Relaxed structures: ZrMnFeP2

In ZrMnFeP2, one Zr atom in 5 was replaced by Sc, Ti or Hf. All runs used one cell of 25 atoms, in which the atoms and the lattice relaxed.

ZrMnFeP2 (I-4m2), relaxed in r2SCAN:
{"group": "I-4m2", "cell": {"a": 3.775, "c": 9.028}, "sites": [["Fe", "2c", 0, 0.5, 0.25], ["Mn", "2d", 0, 0.5, 0.75], ["P", "4e", 0, 0, 0.3702], ["Zr", "2a", 0, 0, 0]]}

ZrMnFeP2 (I-4m2), relaxed in r2SCAN+SOC:
{"group": "I-4m2", "cell": {"a": 3.775, "c": 9.028}, "sites": [["Fe", "2c", 0, 0.5, 0.25], ["Mn", "2d", 0, 0.5, 0.75], ["P", "4e", 0, 0, 0.3702], ["Zr", "2a", 0, 0, 0]]}

ZrMnFeP2 (I-4m2), relaxed in HSE06:
{"group": "I-4m2", "cell": {"a": 3.765, "c": 8.898}, "sites": [["Fe", "2c", 0, 0.5, 0.25], ["Mn", "2d", 0, 0.5, 0.75], ["P", "4e", 0, 0, 0.369], ["Zr", "2a", 0, 0, 0]]}

Sc substituting for Zr in ZrMnFeP2 (I-4m2), 1 in 5, relaxed in r2SCAN:
{"group": "I-4", "cell": {"a": 8.452, "c": 9.01}, "sites": [["Fe", "2c", 0, 0.5, 0.25], ["Fe", "8g", 0.1001, 0.2005, 0.7496], ["Mn", "2d", 0, 0.5, 0.75], ["Mn", "8g", 0.1001, 0.2004, 0.2504], ["P", "4e", 0, 0, 0.3697], ["P", "8g", 0.0999, 0.7005, 0.8702], ["P", "8g", 0.1, 0.7005, 0.1299], ["Sc", "2a", 0, 0, 0], ["Zr", "8g", 0.101, 0.6999, 0.4999]]}

Sc substituting for Zr in ZrMnFeP2 (I-4m2), 1 in 5, relaxed in PBEsol:
{"group": "I-4", "cell": {"a": 8.392, "c": 9.01}, "sites": [["Fe", "2c", 0, 0.5, 0.25], ["Fe", "8g", 0.1, 0.2004, 0.7499], ["Mn", "2d", 0, 0.5, 0.75], ["Mn", "8g", 0.1, 0.2002, 0.2499], ["P", "4e", 0, 0, 0.371], ["P", "8g", 0.1, 0.7001, 0.8716], ["P", "8g", 0.1002, 0.7001, 0.1286], ["Sc", "2a", 0, 0, 0], ["Zr", "8g", 0.1016, 0.7002, 0.4999]]}

Sc substituting for Zr in ZrMnFeP2 (I-4m2), 1 in 5, relaxed in r2SCAN+SOC:
{"group": "I-4", "cell": {"a": 8.452, "c": 9.01}, "sites": [["Fe", "2c", 0, 0.5, 0.25], ["Fe", "8g", 0.1001, 0.2005, 0.7495], ["Mn", "2d", 0, 0.5, 0.75], ["Mn", "8g", 0.1001, 0.2004, 0.2504], ["P", "4e", 0, 0, 0.3697], ["P", "8g", 0.0999, 0.7005, 0.8702], ["P", "8g", 0.0999, 0.7005, 0.1299], ["Sc", "2a", 0, 0, 0], ["Zr", "8g", 0.101, 0.7, 0.4999]]}

Sc substituting for Zr in ZrMnFeP2 (I-4m2), 1 in 5, relaxed in HSE06:
{"group": "I-4", "cell": {"a": 8.43, "c": 8.877}, "sites": [["Fe", "2c", 0, 0.5, 0.25], ["Fe", "8g", 0.1001, 0.2006, 0.7496], ["Mn", "2d", 0, 0.5, 0.75], ["Mn", "8g", 0.1001, 0.2005, 0.2504], ["P", "4e", 0, 0, 0.3684], ["P", "8g", 0.0999, 0.7006, 0.8691], ["P", "8g", 0.0999, 0.7006, 0.131], ["Sc", "2a", 0, 0, 0], ["Zr", "8g", 0.1006, 0.6998, 0.4998]]}

Ti substituting for Zr in ZrMnFeP2 (I-4m2), 1 in 5, relaxed in r2SCAN:
{"group": "I-4", "cell": {"a": 8.422, "c": 8.978}, "sites": [["Fe", "2c", 0, 0.5, 0.25], ["Fe", "8g", 0.0995, 0.1992, 0.7527], ["Mn", "2d", 0, 0.5, 0.75], ["Mn", "8g", 0.0992, 0.199, 0.2468], ["P", "4e", 0, 0, 0.3695], ["P", "8g", 0.1006, 0.6997, 0.8715], ["P", "8g", 0.1011, 0.6997, 0.1287], ["Ti", "2a", 0, 0, 0], ["Zr", "8g", 0.0992, 0.7016, 0.5]]}

Ti substituting for Zr in ZrMnFeP2 (I-4m2), 1 in 5, relaxed in PBEsol:
{"group": "I-4", "cell": {"a": 8.362, "c": 8.986}, "sites": [["Fe", "2c", 0, 0.5, 0.25], ["Fe", "8g", 0.0995, 0.1993, 0.7525], ["Mn", "2d", 0, 0.5, 0.75], ["Mn", "8g", 0.0992, 0.199, 0.2468], ["P", "4e", 0, 0, 0.3709], ["P", "8g", 0.1006, 0.6997, 0.8727], ["P", "8g", 0.1012, 0.6997, 0.1275], ["Ti", "2a", 0, 0, 0], ["Zr", "8g", 0.099, 0.7015, 0.5]]}

Ti substituting for Zr in ZrMnFeP2 (I-4m2), 1 in 5, relaxed in r2SCAN+SOC:
{"group": "I-4", "cell": {"a": 8.423, "c": 8.978}, "sites": [["Fe", "2c", 0, 0.5, 0.25], ["Fe", "8g", 0.0995, 0.1993, 0.7527], ["Mn", "2d", 0, 0.5, 0.75], ["Mn", "8g", 0.0992, 0.1991, 0.2467], ["P", "4e", 0, 0, 0.3694], ["P", "8g", 0.1006, 0.6997, 0.8715], ["P", "8g", 0.1012, 0.6997, 0.1286], ["Ti", "2a", 0, 0, 0], ["Zr", "8g", 0.0991, 0.7017, 0.5]]}

Ti substituting for Zr in ZrMnFeP2 (I-4m2), 1 in 5, relaxed in HSE06:
{"group": "I-4", "cell": {"a": 8.404, "c": 8.841}, "sites": [["Fe", "2c", 0, 0.5, 0.25], ["Fe", "8g", 0.0993, 0.1991, 0.7538], ["Mn", "2d", 0, 0.5, 0.75], ["Mn", "8g", 0.099, 0.1989, 0.2456], ["P", "4e", 0, 0, 0.3675], ["P", "8g", 0.1012, 0.6988, 0.8704], ["P", "8g", 0.1018, 0.6987, 0.1299], ["Ti", "2a", 0, 0, 0], ["Zr", "8g", 0.0999, 0.7034, 0.5001]]}

Hf substituting for Zr in ZrMnFeP2 (I-4m2), 1 in 5, relaxed in r2SCAN:
{"group": "I-4", "cell": {"a": 8.44, "c": 9.002}, "sites": [["Fe", "2c", 0, 0.5, 0.25], ["Fe", "8g", 0.0998, 0.1997, 0.7518], ["Hf", "2a", 0, 0, 0], ["Mn", "2d", 0, 0.5, 0.75], ["Mn", "8g", 0.0997, 0.1997, 0.2481], ["P", "4e", 0, 0, 0.3698], ["P", "8g", 0.1006, 0.6993, 0.8707], ["P", "8g", 0.1006, 0.6993, 0.1294], ["Zr", "8g", 0.1005, 0.7013, 0.5]]}

Hf substituting for Zr in ZrMnFeP2 (I-4m2), 1 in 5, relaxed in PBEsol:
{"group": "I-4", "cell": {"a": 8.384, "c": 9.003}, "sites": [["Fe", "2c", 0, 0.5, 0.25], ["Fe", "8g", 0.0997, 0.1997, 0.7518], ["Hf", "2a", 0, 0, 0], ["Mn", "2d", 0, 0.5, 0.75], ["Mn", "8g", 0.0997, 0.1997, 0.2481], ["P", "4e", 0, 0, 0.3711], ["P", "8g", 0.1006, 0.6992, 0.8718], ["P", "8g", 0.1007, 0.6992, 0.1283], ["Zr", "8g", 0.1003, 0.7012, 0.5]]}

Hf substituting for Zr in ZrMnFeP2 (I-4m2), 1 in 5, relaxed in r2SCAN+SOC:
{"group": "I-4", "cell": {"a": 8.44, "c": 9.002}, "sites": [["Fe", "2c", 0, 0.5, 0.25], ["Fe", "8g", 0.0997, 0.1997, 0.7519], ["Hf", "2a", 0, 0, 0], ["Mn", "2d", 0, 0.5, 0.75], ["Mn", "8g", 0.0997, 0.1997, 0.248], ["P", "4e", 0, 0, 0.3698], ["P", "8g", 0.1006, 0.6993, 0.8708], ["P", "8g", 0.1007, 0.6993, 0.1293], ["Zr", "8g", 0.1004, 0.7014, 0.5]]}

Hf substituting for Zr in ZrMnFeP2 (I-4m2), 1 in 5, relaxed in HSE06:
{"group": "I-4", "cell": {"a": 8.421, "c": 8.878}, "sites": [["Fe", "2c", 0, 0.5, 0.25], ["Fe", "8g", 0.0998, 0.1998, 0.7515], ["Hf", "2a", 0, 0, 0], ["Mn", "2d", 0, 0.5, 0.75], ["Mn", "8g", 0.0998, 0.1998, 0.2485], ["P", "4e", 0, 0, 0.3686], ["P", "8g", 0.1005, 0.6994, 0.1307], ["P", "8g", 0.1005, 0.6994, 0.8694], ["Zr", "8g", 0.1006, 0.7012, 0.5]]}
